Relaxed structures: ZrN

In ZrN, a fraction x of the Zr atoms was replaced by Sc. Every composition used one cell of 6 atoms with 3 of these sites, and the atoms and the lattice relaxed.

ZrN (Immm), relaxed in PBEsol (VASP):
{"group": "Immm", "cell": {"a": 3.22, "b": 3.221, "c": 4.553}, "sites": [["N", "2a", 0, 0, 0], ["Zr", "2c", 0, 0, 0.5]]}
